Relaxed structures: WMoS2Se2

Biaxial strain was applied to WMoS2Se2 in the (001) plane. Positive strain is tensile. Indices refer to the conventional cell of the ordered crystal (Pm). On the hexagonal axes of the simpler crystal in which S and Se aren't told apart, (001) is of the type {0001}. The atoms and the rest of the lattice relaxed, so that the only stress is the imposed one.

WMoS2Se2 (Pm), -1% biaxial strain in the (001) plane, relaxed in PBE+D3(BJ):
{"group": "Pm", "cell": {"a": 5.506, "b": 3.181, "c": 12.534, "beta": 90.0}, "sites": [["Mo", "1a", 0.1665, 0, 0.7423], ["Mo", "1b", 0.6665, 0.5, 0.7429], ["S", "1a", 0.1665, 0, 0.1292], ["S", "1a", 0.8321, 0, 0.6195], ["S", "1b", 0.3341, 0.5, 0.6197], ["S", "1b", 0.6665, 0.5, 0.376], ["Se", "1a", 0.1672, 0, 0.3915], ["Se", "1a", 0.8343, 0, 0.8798], ["Se", "1b", 0.332, 0.5, 0.8801], ["Se", "1b", 0.6672, 0.5, 0.114], ["W", "1a", 0.8337, 0, 0.2527], ["W", "1b", 0.3334, 0.5, 0.2525]]}

WMoS2Se2 (Pm), +1% biaxial strain in the (001) plane, relaxed in PBE+D3(BJ):
{"group": "Pm", "cell": {"a": 5.617, "b": 3.246, "c": 12.442, "beta": 90.0}, "sites": [["Mo", "1a", 0.1665, 0, 0.7424], ["Mo", "1b", 0.6665, 0.5, 0.743], ["S", "1a", 0.1664, 0, 0.1301], ["S", "1a", 0.8321, 0, 0.6204], ["S", "1b", 0.334, 0.5, 0.6206], ["S", "1b", 0.6664, 0.5, 0.3749], ["Se", "1a", 0.1673, 0, 0.3905], ["Se", "1a", 0.8342, 0, 0.879], ["Se", "1b", 0.332, 0.5, 0.8793], ["Se", "1b", 0.6673, 0.5, 0.1148], ["W", "1a", 0.8336, 0, 0.2526], ["W", "1b", 0.3334, 0.5, 0.2524]]}

WMoS2Se2 (Pm), +2% biaxial strain in the (001) plane, relaxed in PBE+D3(BJ):
{"group": "Pm", "cell": {"a": 5.673, "b": 3.278, "c": 12.398, "beta": 90.0}, "sites": [["Mo", "1a", 0.1665, 0, 0.7424], ["Mo", "1b", 0.6665, 0.5, 0.743], ["S", "1a", 0.1663, 0, 0.1306], ["S", "1a", 0.8322, 0, 0.6209], ["S", "1b", 0.334, 0.5, 0.621], ["S", "1b", 0.6664, 0.5, 0.3744], ["Se", "1a", 0.1674, 0, 0.3901], ["Se", "1a", 0.8342, 0, 0.8787], ["Se", "1b", 0.3321, 0.5, 0.8789], ["Se", "1b", 0.6674, 0.5, 0.1152], ["W", "1a", 0.8336, 0, 0.2526], ["W", "1b", 0.3334, 0.5, 0.2524]]}

WMoS2Se2 (Pm), +2% biaxial strain in the (001) plane, other dimensions held, relaxed in PBE+D3(BJ):
{"group": "Pm", "cell": {"a": 5.673, "b": 3.278, "c": 12.506, "beta": 90.0}, "sites": [["Mo", "1a", 0.1665, 0, 0.7425], ["Mo", "1b", 0.6665, 0.5, 0.743], ["S", "1a", 0.1664, 0, 0.1316], ["S", "1a", 0.8323, 0, 0.6219], ["S", "1b", 0.3339, 0.5, 0.622], ["S", "1b", 0.6665, 0.5, 0.3733], ["Se", "1a", 0.1673, 0, 0.3891], ["Se", "1a", 0.8341, 0, 0.8777], ["Se", "1b", 0.3321, 0.5, 0.8779], ["Se", "1b", 0.6673, 0.5, 0.1161], ["W", "1a", 0.8336, 0, 0.2525], ["W", "1b", 0.3334, 0.5, 0.2524]]}
